Relaxed structures: In6GaAs5Sb2

In In6GaAs5Sb2, one In atom in 18 (site 1 of 6) was replaced by Al, Hf or Pb. All runs used one cell of 42 atoms, in which the atoms and the lattice relaxed.

In6GaAs5Sb2 (Cm), relaxed in r2SCAN:
{"group": "Cm", "cell": {"a": 7.565, "b": 4.368, "c": 25.18, "beta": 95.76}, "sites": [["As", "2a", 0.0698, 0.5, 0.7094], ["As", "2a", 0.1432, 0, 0.4296], ["As", "2a", 0.2831, 0, 0.8494], ["As", "2a", 0.3565, 0.5, 0.5695], ["As", "2a", 0.4298, 0, 0.2892], ["Ga", "2a", 0.254, 0.5, 0.2618], ["In", "2a", 0.0371, 0, 0.1113], ["In", "2a", 0.105, 0.5, 0.815], ["In", "2a", 0.1784, 0, 0.5352], ["In", "2a", 0.3181, 0, 0.9544], ["In", "2a", 0.3916, 0.5, 0.6751], ["In", "2a", 0.4651, 0, 0.3953], ["Sb", "2a", 0.2186, 0.5, 0.1556], ["Sb", "2a", 0.4997, 0.5, 0.9991]]}

In6GaAs5Sb2 (Cm), relaxed in PBEsol0+SOC:
{"group": "Cm", "cell": {"a": 7.472, "b": 4.314, "c": 24.883, "beta": 95.75}, "sites": [["As", "2a", 0.0698, 0.5, 0.7095], ["As", "2a", 0.1432, 0, 0.4296], ["As", "2a", 0.2832, 0, 0.8495], ["As", "2a", 0.3565, 0.5, 0.5695], ["As", "2a", 0.4297, 0, 0.289], ["Ga", "2a", 0.254, 0.5, 0.262], ["In", "2a", 0.037, 0, 0.1111], ["In", "2a", 0.1051, 0.5, 0.8151], ["In", "2a", 0.1784, 0, 0.5352], ["In", "2a", 0.3182, 0, 0.9546], ["In", "2a", 0.3917, 0.5, 0.6751], ["In", "2a", 0.465, 0, 0.3952], ["Sb", "2a", 0.2184, 0.5, 0.1555], ["Sb", "2a", 0.4997, 0.5, 0.9992]]}

Al substituting for In (site 1 of 6) in In6GaAs5Sb2 (Cm), 1 in 18, relaxed in r2SCAN:
42
Lattice="0.0002 -7.5432 -0.0003 6.5325 -3.7718 0.0003 2.1791 1.2581 24.9501" pbc="T T T"
In 4.371 -7.552 2.72
In 2.162 -3.781 2.72
In 6.533 -3.754 2.72
Sb 2.19 -6.293 3.844
Sb 6.533 -6.272 3.844
Sb 4.343 -2.521 3.844
Ga 2.182 -6.289 6.503
Ga 6.533 -6.281 6.503
Ga 4.351 -2.517 6.503
As 6.533 -8.8 7.188
As 4.355 -5.029 7.2
As 2.178 -1.258 7.2
In 6.534 -8.8 9.847
In 4.355 -5.028 9.856
In 2.178 -1.258 9.856
As 4.357 -7.544 10.717
As 2.177 -3.772 10.723
As 6.533 -3.77 10.717
In 4.357 -7.543 13.361
In 2.177 -3.772 13.37
In 6.533 -3.77 13.361
As 2.179 -6.289 14.229
As 6.531 -6.283 14.229
As 4.358 -2.513 14.229
In 2.179 -6.291 16.873
In 6.529 -6.282 16.873
In 4.361 -2.511 16.873
As 6.543 -8.795 17.74
As 4.348 -5.023 17.74
As 2.179 -1.267 17.74
In 6.55 -8.791 20.383
In 4.341 -5.019 20.383
In 2.179 -1.274 20.383
As 4.357 -7.542 21.208
As 6.534 -3.771 21.208
As 2.179 -3.771 21.339
In 4.357 -7.542 23.834
Al 2.179 -3.771 23.809
In 6.534 -3.771 23.834
Sb 6.632 -6.342 24.862
Sb 2.179 -6.172 24.861
Sb 4.259 -2.57 24.862

Al substituting for In (site 1 of 6) in In6GaAs5Sb2 (Cm), 1 in 18, relaxed in PBEsol:
42
Lattice="0.0001 -7.5106 -0.0004 6.5044 -3.7554 0.0004 2.1705 1.2531 24.8684" pbc="T T T"
In 4.353 -7.52 2.708
In 2.153 -3.764 2.709
In 6.505 -3.737 2.709
Sb 2.181 -6.266 3.843
Sb 6.505 -6.244 3.843
Sb 4.324 -2.51 3.843
Ga 2.173 -6.262 6.5
Ga 6.504 -6.253 6.501
Ga 4.332 -2.506 6.5
As 6.505 -8.762 7.158
As 4.336 -5.007 7.172
As 2.168 -1.252 7.172
In 6.506 -8.761 9.813
In 4.336 -5.006 9.824
In 2.169 -1.253 9.824
As 4.339 -7.511 10.68
As 2.167 -3.756 10.687
As 6.505 -3.753 10.681
In 4.338 -7.511 13.315
In 2.168 -3.756 13.324
In 6.505 -3.753 13.315
As 2.17 -6.262 14.18
As 6.503 -6.256 14.181
As 4.339 -2.502 14.181
In 2.17 -6.264 16.814
In 6.501 -6.255 16.815
In 4.343 -2.5 16.815
As 6.514 -8.757 17.679
As 4.33 -5.001 17.679
As 2.17 -1.26 17.679
In 6.521 -8.753 20.311
In 4.324 -4.997 20.311
In 2.17 -1.267 20.311
As 4.339 -7.509 21.137
As 6.507 -3.754 21.138
As 2.171 -3.754 21.257
Al 2.171 -3.754 23.721
In 4.339 -7.509 23.751
In 6.507 -3.754 23.751
Sb 6.604 -6.313 24.786
Sb 2.171 -6.146 24.786
Sb 4.243 -2.558 24.787

Al substituting for In (site 1 of 6) in In6GaAs5Sb2 (Cm), 1 in 18, relaxed in PBEsol0+SOC:
42
Lattice="0.0007 -7.4517 -0.0002 6.453 -3.7264 0.0002 2.152 1.2425 24.6712" pbc="T T T"
In 4.318 -7.461 2.683
In 2.136 -3.735 2.684
In 6.453 -3.709 2.684
Sb 2.164 -6.217 3.804
Sb 6.453 -6.196 3.804
Sb 4.29 -2.491 3.804
Ga 2.156 -6.212 6.443
Ga 6.454 -6.205 6.444
Ga 4.299 -2.486 6.444
As 6.454 -8.694 7.106
As 4.302 -4.968 7.117
As 2.152 -1.242 7.117
In 6.455 -8.693 9.737
In 4.302 -4.967 9.746
In 2.151 -1.243 9.746
As 4.304 -7.453 10.597
As 2.15 -3.727 10.603
As 6.453 -3.725 10.598
In 4.304 -7.452 13.211
In 2.151 -3.726 13.219
In 6.454 -3.725 13.212
As 2.153 -6.213 14.069
As 6.452 -6.208 14.069
As 4.304 -2.483 14.069
In 2.152 -6.215 16.683
In 6.449 -6.207 16.683
In 4.307 -2.481 16.683
As 6.462 -8.689 17.539
As 4.295 -4.963 17.54
As 2.152 -1.251 17.54
In 6.468 -8.686 20.153
In 4.289 -4.96 20.153
In 2.152 -1.257 20.153
As 4.304 -7.451 20.972
As 6.454 -3.726 20.972
As 2.152 -3.725 21.087
Al 2.152 -3.725 23.541
In 4.304 -7.451 23.568
In 6.454 -3.726 23.569
Sb 6.547 -6.263 24.587
Sb 2.153 -6.102 24.587
Sb 4.211 -2.537 24.587

Hf substituting for In (site 1 of 6) in In6GaAs5Sb2 (Cm), 1 in 18, relaxed in r2SCAN:
42
Lattice="-0.0063 -7.5605 -0.0025 6.5508 -3.7748 0.0025 2.2002 1.2703 25.1281" pbc="T T T"
Sb 6.538 -11.262 0.008
Sb 4.424 -7.599 0.008
Sb 2.106 -3.822 0.007
In 4.361 -7.547 2.847
In 2.198 -3.769 2.845
In 6.559 -3.781 2.849
Sb 2.177 -6.291 3.935
Sb 6.554 -6.3 3.937
Sb 4.379 -2.51 3.936
Ga 2.192 -6.292 6.612
Ga 6.56 -6.287 6.614
Ga 4.378 -2.51 6.614
As 6.553 -8.811 7.276
As 4.372 -5.031 7.276
As 2.192 -1.255 7.276
In 6.555 -8.81 9.94
In 4.374 -5.032 9.94
In 2.192 -1.253 9.94
As 4.37 -7.553 10.801
As 2.188 -3.775 10.799
As 6.557 -3.771 10.803
In 4.372 -7.551 13.447
In 2.191 -3.773 13.444
In 6.56 -3.77 13.449
As 2.186 -6.294 14.306
As 6.556 -6.292 14.309
As 4.373 -2.513 14.308
In 2.189 -6.292 16.95
In 6.559 -6.29 16.952
In 4.376 -2.512 16.952
As 6.551 -8.813 17.803
As 4.375 -5.034 17.801
As 2.191 -1.251 17.801
In 6.535 -8.822 20.438
In 4.396 -5.044 20.437
In 2.193 -1.228 20.437
As 4.369 -7.553 21.329
As 2.189 -3.774 21.275
As 6.557 -3.771 21.331
Hf 2.19 -3.773 23.873
In 4.373 -7.551 23.968
In 6.561 -3.769 23.97

Hf substituting for In (site 1 of 6) in In6GaAs5Sb2 (Cm), 1 in 18, relaxed in PBEsol:
42
Lattice="-0.0078 -7.5201 -0.0034 6.5165 -3.7533 0.0034 2.1945 1.267 25.0466" pbc="T T T"
Sb 6.503 -11.184 0.016
Sb 4.413 -7.565 0.016
Sb 2.08 -3.81 0.015
In 4.335 -7.503 2.834
In 6.525 -3.763 2.838
In 2.189 -3.746 2.833
Sb 2.162 -6.256 3.926
Sb 6.519 -6.268 3.929
Sb 4.358 -2.494 3.927
Ga 2.182 -6.257 6.593
Ga 6.528 -6.251 6.596
Ga 4.357 -2.495 6.596
As 6.518 -8.763 7.252
As 4.35 -5.003 7.252
As 2.182 -1.247 7.252
In 6.52 -8.761 9.907
In 4.352 -5.003 9.908
In 2.182 -1.245 9.908
As 4.346 -7.512 10.766
As 2.176 -3.754 10.763
As 6.523 -3.749 10.769
In 4.351 -7.508 13.403
In 2.181 -3.751 13.399
In 6.529 -3.747 13.407
As 2.176 -6.257 14.258
As 6.524 -6.256 14.261
As 4.352 -2.498 14.261
In 2.181 -6.254 16.893
In 6.53 -6.253 16.896
In 4.356 -2.495 16.896
As 6.518 -8.763 17.743
As 4.356 -5.005 17.741
As 2.183 -1.241 17.741
In 6.504 -8.771 20.37
In 4.38 -5.014 20.369
In 2.187 -1.215 20.369
As 2.182 -3.75 21.191
As 4.35 -7.509 21.263
As 6.528 -3.747 21.266
Hf 2.184 -3.749 23.776
In 4.356 -7.507 23.894
In 6.533 -3.743 23.897

Hf substituting for In (site 1 of 6) in In6GaAs5Sb2 (Cm), 1 in 18, relaxed in HSE06:
42
Lattice="-0.0013 -7.5692 -0.0002 6.5558 -3.7835 0.0002 2.1869 1.2626 25.1197" pbc="T T T"
Sb 6.554 -11.282 0.011
Sb 4.431 -7.604 0.011
Sb 2.119 -3.822 0.01
In 4.366 -7.564 2.854
In 2.192 -3.78 2.853
In 6.558 -3.789 2.854
Sb 2.181 -6.304 3.929
Sb 6.557 -6.311 3.929
Sb 4.376 -2.519 3.928
Ga 2.187 -6.306 6.619
Ga 6.558 -6.304 6.619
Ga 4.372 -2.521 6.619
As 6.557 -8.829 7.268
As 4.372 -5.044 7.269
As 2.187 -1.26 7.269
In 6.556 -8.829 9.932
In 4.372 -5.044 9.933
In 2.187 -1.26 9.933
As 4.371 -7.568 10.794
As 2.186 -3.783 10.792
As 6.557 -3.782 10.795
In 4.371 -7.568 13.44
In 2.186 -3.784 13.437
In 6.557 -3.783 13.44
As 2.185 -6.306 14.301
As 6.557 -6.307 14.301
As 4.37 -2.523 14.301
In 2.184 -6.306 16.943
In 6.556 -6.307 16.944
In 4.369 -2.523 16.944
As 6.551 -8.832 17.799
As 4.372 -5.047 17.799
As 2.185 -1.258 17.799
In 6.529 -8.845 20.435
In 4.395 -5.061 20.435
In 2.185 -1.232 20.435
As 4.369 -7.569 21.326
As 2.184 -3.785 21.258
As 6.555 -3.784 21.326
Hf 2.183 -3.785 23.862
In 4.371 -7.569 23.962
In 6.556 -3.782 23.962

Pb substituting for In (site 1 of 6) in In6GaAs5Sb2 (Cm), 1 in 18, relaxed in r2SCAN:
42
Lattice="-0.0016 -7.5776 -0.0012 6.5632 -3.7874 0.0012 2.1949 1.2672 25.2099" pbc="T T T"
Sb 2.267 -3.742 0.048
Sb 4.288 -7.526 0.054
Sb 6.564 -3.887 0.055
In 4.37 -7.572 2.879
In 2.196 -3.783 2.875
In 6.565 -3.793 2.881
Sb 2.183 -6.31 3.97
Sb 6.565 -6.319 3.971
Sb 4.381 -2.521 3.972
Ga 2.185 -6.31 6.642
Ga 6.565 -6.317 6.643
Ga 4.381 -2.522 6.643
As 6.562 -8.839 7.319
As 4.377 -5.05 7.31
As 2.189 -1.261 7.31
In 6.564 -8.838 9.98
In 4.379 -5.049 9.972
In 2.191 -1.259 9.972
As 4.376 -7.574 10.834
As 2.191 -3.786 10.827
As 6.566 -3.787 10.835
In 4.377 -7.574 13.479
In 2.191 -3.786 13.47
In 6.566 -3.786 13.48
As 2.189 -6.31 14.334
As 6.567 -6.314 14.335
As 4.376 -2.525 14.336
In 2.192 -6.305 16.978
In 6.573 -6.313 16.979
In 4.376 -2.525 16.978
As 6.559 -8.841 17.841
As 4.388 -5.052 17.842
As 2.193 -1.251 17.842
In 6.555 -8.843 20.482
In 4.394 -5.054 20.482
In 2.194 -1.244 20.482
As 2.192 -3.785 21.287
As 4.38 -7.573 21.383
As 6.569 -3.784 21.384
In 4.383 -7.572 24.019
In 6.571 -3.782 24.02
Pb 2.189 -3.787 24.077

Pb substituting for In (site 1 of 6) in In6GaAs5Sb2 (Cm), 1 in 18, relaxed in PBEsol:
42
Lattice="-0.0001 -7.5537 -0.0004 6.5417 -3.7768 0.0004 2.183 1.2604 25.0548" pbc="T T T"
Sb 4.277 -7.495 0.043
Sb 2.261 -3.73 0.037
Sb 0.008 -0.102 0.043
In 4.359 -7.555 2.855
In 2.178 -3.778 2.85
In 6.54 -3.778 2.855
Sb 2.178 -6.295 3.942
Sb 6.54 -6.297 3.942
Sb 4.358 -2.519 3.941
Ga 2.178 -6.292 6.607
Ga 6.542 -6.298 6.607
Ga 4.364 -2.516 6.607
As 6.541 -8.813 7.266
As 4.361 -5.036 7.259
As 2.181 -1.259 7.259
In 6.541 -8.813 9.919
In 4.362 -5.035 9.913
In 2.181 -1.258 9.913
As 4.36 -7.553 10.766
As 2.182 -3.776 10.762
As 6.542 -3.778 10.766
In 4.361 -7.553 13.402
In 2.181 -3.776 13.397
In 6.542 -3.777 13.403
As 2.18 -6.293 14.251
As 6.543 -6.296 14.252
As 4.36 -2.519 14.252
In 2.184 -6.29 16.885
In 6.548 -6.294 16.886
In 4.363 -2.517 16.886
As 6.542 -8.812 17.735
As 4.368 -5.036 17.736
As 2.184 -1.253 17.736
In 6.533 -8.817 20.366
In 4.377 -5.041 20.367
In 2.184 -1.243 20.367
As 4.364 -7.552 21.239
As 2.184 -3.775 21.17
As 6.545 -3.775 21.239
In 4.371 -7.552 23.856
Pb 2.176 -3.779 23.931
In 6.548 -3.769 23.856

Pb substituting for In (site 1 of 6) in In6GaAs5Sb2 (Cm), 1 in 18, relaxed in HSE06:
42
Lattice="0.001 -7.5832 0.0005 6.5667 -3.7924 -0.0005 2.1857 1.2619 25.1781" pbc="T T T"
Sb 4.305 -7.539 0.039
Sb 6.569 -3.878 0.038
Sb 2.263 -3.75 0.04
In 4.371 -7.582 2.869
In 2.192 -3.79 2.869
In 6.565 -3.8 2.868
Sb 2.183 -6.318 3.949
Sb 6.565 -6.327 3.949
Sb 4.38 -2.527 3.948
Ga 2.186 -6.319 6.631
Ga 6.566 -6.324 6.63
Ga 4.38 -2.527 6.63
As 6.567 -8.848 7.299
As 4.378 -5.057 7.292
As 2.188 -1.264 7.292
In 6.565 -8.849 9.962
In 4.377 -5.057 9.956
In 2.187 -1.264 9.956
As 4.376 -7.584 10.819
As 2.188 -3.792 10.814
As 6.565 -3.794 10.818
In 4.376 -7.584 13.465
In 2.189 -3.792 13.459
In 6.565 -3.794 13.465
As 2.188 -6.318 14.322
As 6.568 -6.323 14.322
As 4.376 -2.53 14.322
In 2.188 -6.317 16.966
In 6.568 -6.323 16.965
In 4.374 -2.531 16.966
As 6.562 -8.851 17.83
As 4.381 -5.06 17.83
As 2.187 -1.26 17.83
In 6.552 -8.857 20.471
In 4.389 -5.065 20.471
In 2.186 -1.25 20.471
As 2.187 -3.793 21.283
As 4.377 -7.585 21.361
As 6.565 -3.793 21.36
In 4.377 -7.586 23.991
Pb 2.186 -3.794 24.048
In 6.564 -3.792 23.991
